Relaxed structures: KTlZn2P2

In KTlZn2P2, every P atom was replaced by As or Bi. Each began in the structure of KTlZn2P2, and the atoms and the lattice relaxed within its symmetry.

KTlZn2P2 (P-3m1), relaxed in r2SCAN (VASP):
{"group": "P-3m1", "cell": {"a": 4.037, "c": 10.178}, "sites": [["K", "1a", 0, 0, 0], ["P", "2d", "1/3", "2/3", 0.7528], ["Tl", "1b", 0, 0, 0.5], ["Zn", "2d", "1/3", "2/3", 0.2564]]}

KTlZn2P2 (P-3m1), relaxed in PBEsol (GPAW):
{"group": "P-3m1", "cell": {"a": 4.022, "c": 9.921}, "sites": [["K", "1a", 0, 0, 0], ["P", "2d", "1/3", "2/3", 0.7496], ["Tl", "1b", 0, 0, 0.5], ["Zn", "2d", "1/3", "2/3", 0.2618]]}

KTlZn2P2 (P-3m1), relaxed in SCAN (GPAW):
{"group": "P-3m1", "cell": {"a": 4.028, "c": 10.118}, "sites": [["K", "1a", 0, 0, 0], ["P", "2d", "1/3", "2/3", 0.7532], ["Tl", "1b", 0, 0, 0.5], ["Zn", "2d", "1/3", "2/3", 0.2568]]}

KTlZn2P2 (P-3m1), relaxed in r2SCAN-L (VASP):
{"group": "P-3m1", "cell": {"a": 4.043, "c": 10.138}, "sites": [["K", "1a", 0, 0, 0], ["P", "2d", "1/3", "2/3", 0.7544], ["Tl", "1b", 0, 0, 0.5], ["Zn", "2d", "1/3", "2/3", 0.2562]]}

KTlZn2P2 (P-3m1), relaxed in vdW-DF-cx (SIESTA):
{"group": "P-3m1", "cell": {"a": 4.086, "c": 9.848}, "sites": [["K", "1a", 0, 0, 0], ["P", "2d", "1/3", "2/3", 0.7521], ["Tl", "1b", 0, 0, 0.5], ["Zn", "2d", "1/3", "2/3", 0.2635]]}

KTlZn2As2 (P-3m1), relaxed in PBEsol (GPAW):
{"group": "P-3m1", "cell": {"a": 4.181, "c": 9.926}, "sites": [["As", "2d", "1/3", "2/3", 0.7468], ["K", "1a", 0, 0, 0], ["Tl", "1b", 0, 0, 0.5], ["Zn", "2d", "1/3", "2/3", 0.2664]]}

KTlZn2As2 (P-3m1), relaxed in SCAN (GPAW):
{"group": "P-3m1", "cell": {"a": 4.176, "c": 10.132}, "sites": [["As", "2d", "1/3", "2/3", 0.7502], ["K", "1a", 0, 0, 0], ["Tl", "1b", 0, 0, 0.5], ["Zn", "2d", "1/3", "2/3", 0.2605]]}

KTlZn2As2 (P-3m1), relaxed in r2SCAN-L (VASP):
{"group": "P-3m1", "cell": {"a": 4.204, "c": 10.167}, "sites": [["As", "2d", "1/3", "2/3", 0.753], ["K", "1a", 0, 0, 0], ["Tl", "1b", 0, 0, 0.5], ["Zn", "2d", "1/3", "2/3", 0.2578]]}

KTlZn2As2 (P-3m1), relaxed in vdW-DF-cx (SIESTA):
{"group": "P-3m1", "cell": {"a": 4.255, "c": 9.785}, "sites": [["As", "2d", "1/3", "2/3", 0.7515], ["K", "1a", 0, 0, 0], ["Tl", "1b", 0, 0, 0.5], ["Zn", "2d", "1/3", "2/3", 0.2683]]}

KTlZn2Bi2 (P-3m1), relaxed in PBEsol (GPAW):
{"group": "P-3m1", "cell": {"a": 4.659, "c": 9.74}, "sites": [["Bi", "2d", "1/3", "2/3", 0.7365], ["K", "1a", 0, 0, 0], ["Tl", "1b", 0, 0, 0.5], ["Zn", "2d", "1/3", "2/3", 0.2947]]}

KTlZn2Bi2 (P-3m1), relaxed in SCAN (GPAW):
{"group": "P-3m1", "cell": {"a": 4.618, "c": 10.226}, "sites": [["Bi", "2d", "1/3", "2/3", 0.7374], ["K", "1a", 0, 0, 0], ["Tl", "1b", 0, 0, 0.5], ["Zn", "2d", "1/3", "2/3", 0.2641]]}

KTlZn2Bi2 (P-3m1), relaxed in r2SCAN-L (VASP):
{"group": "P-3m1", "cell": {"a": 4.689, "c": 10.28}, "sites": [["Bi", "2d", "1/3", "2/3", 0.744], ["K", "1a", 0, 0, 0], ["Tl", "1b", 0, 0, 0.5], ["Zn", "2d", "1/3", "2/3", 0.272]]}

KTlZn2As2 (P-3m1), held on the lattice of KTlZn2P2, relaxed in r2SCAN (VASP):
{"group": "P-3m1", "cell": {"a": 4.037, "c": 10.179}, "sites": [["As", "2d", "1/3", "2/3", 0.7548], ["K", "1a", 0, 0, 0], ["Tl", "1b", 0, 0, 0.5], ["Zn", "2d", "1/3", "2/3", 0.2613]]}

KTlZn2As2 (P-3m1), held on the lattice of KTlZn2P2, relaxed in PBEsol (GPAW):
{"group": "P-3m1", "cell": {"a": 4.022, "c": 9.921}, "sites": [["As", "2d", "1/3", "2/3", 0.7533], ["K", "1a", 0, 0, 0], ["Tl", "1b", 0, 0, 0.5], ["Zn", "2d", "1/3", "2/3", 0.2693]]}

KTlZn2As2 (P-3m1), held on the lattice of KTlZn2P2, relaxed in SCAN (GPAW):
{"group": "P-3m1", "cell": {"a": 4.028, "c": 10.117}, "sites": [["As", "2d", "1/3", "2/3", 0.7545], ["K", "1a", 0, 0, 0], ["Tl", "1b", 0, 0, 0.5], ["Zn", "2d", "1/3", "2/3", 0.2628]]}

KTlZn2As2 (P-3m1), held on the lattice of KTlZn2P2, relaxed in r2SCAN-L (VASP):
{"group": "P-3m1", "cell": {"a": 4.043, "c": 10.136}, "sites": [["As", "2d", "1/3", "2/3", 0.7571], ["K", "1a", 0, 0, 0], ["Tl", "1b", 0, 0, 0.5], ["Zn", "2d", "1/3", "2/3", 0.2618]]}

KTlZn2As2 (P-3m1), held on the lattice of KTlZn2P2, relaxed in vdW-DF-cx (SIESTA):
{"group": "P-3m1", "cell": {"a": 4.086, "c": 9.848}, "sites": [["As", "2d", "1/3", "2/3", 0.7581], ["K", "1a", 0, 0, 0], ["Tl", "1b", 0, 0, 0.5], ["Zn", "2d", "1/3", "2/3", 0.2738]]}
